Relaxed structures: Na3AlP2

In Na3AlP2, one P atom in 8 was replaced by Si or As. All runs used one cell of 24 atoms, in which the atoms and the lattice relaxed.

Na3AlP2 (C2/c), relaxed in PBEsol (GPAW):
{"group": "C2/c", "cell": {"a": 9.036, "b": 13.174, "c": 6.013, "beta": 131.65}, "sites": [["Al", "4e", 0, 0.0001, 0.25], ["Na", "4e", 0, 0.4999, 0.75], ["Na", "8f", 0.1878, 0.1911, 0.1878], ["P", "8f", 0.198, 0.1016, 0.698]]}

Si substituting for P in Na3AlP2 (C2/c), 1 in 8, spin-polarized, relaxed in PBEsol (GPAW):
24
Lattice="-3.4153 6.6783 -3.0058 -3.3647 -6.6511 -3.0033 -6.7592 0.025 5.9856" pbc="T T T"
Al -6.781 0.016 -4.496
Na -4.609 -4.197 -2.975
Si -5.366 -1.414 -2.998
P -8.132 1.39 -3.004
Na -5.553 2.604 -3.049
P -4.774 5.342 -3.003
Na -10.161 0.013 -1.527
Al -6.745 0.076 -1.513
Na -3.368 0.08 -1.458
Na -8.853 -4.067 -0.023
Na -5.473 -2.532 -0.025
P -8.079 -1.319 -0.04
P -12.176 1.375 -0.019
P -5.44 1.433 0.014
Na -8.074 2.577 -0.032
Na -4.781 4.187 -0.021
Na -10.097 0.064 1.44
Al -6.741 0.019 1.478
Na -3.402 0.042 1.501
Na -8.113 -2.481 2.977
P -5.431 -1.355 2.977
P -8.073 1.349 2.986
Na -8.923 4.11 3.031
Al -6.738 -0.008 4.49

As substituting for P in Na3AlP2 (C2/c), 1 in 8, relaxed in PBEsol (GPAW):
24
Lattice="-3.3886 6.6136 -3.0135 -3.38 -6.6098 -3.0148 -6.7758 0.005 6.0364" pbc="T T T"
Al -6.768 0.012 -4.537
Na -4.662 -4.164 -3.026
As -5.361 -1.403 -3.008
P -8.105 1.325 -3.011
Na -5.529 2.554 -3.023
P -4.728 5.29 -3.019
Na -10.162 -0.005 -1.504
Al -6.778 0.016 -1.481
Na -3.365 0.048 -1.494
Na -8.896 -4.056 0.015
Na -5.521 -2.549 -0.002
P -8.11 -1.325 0.011
P -5.436 1.358 0.01
Na -8.043 2.54 0.019
Na -4.676 4.093 0.008
Na -10.132 0.047 1.5
Al -6.765 0.008 1.514
Na -3.399 -0.01 1.512
P -8.809 -5.263 3.014
Na -8.09 -2.495 3.017
P -5.441 -1.347 3.015
P -8.093 1.351 3.02
Na -8.905 4.079 3.028
Al -6.76 0.001 4.521
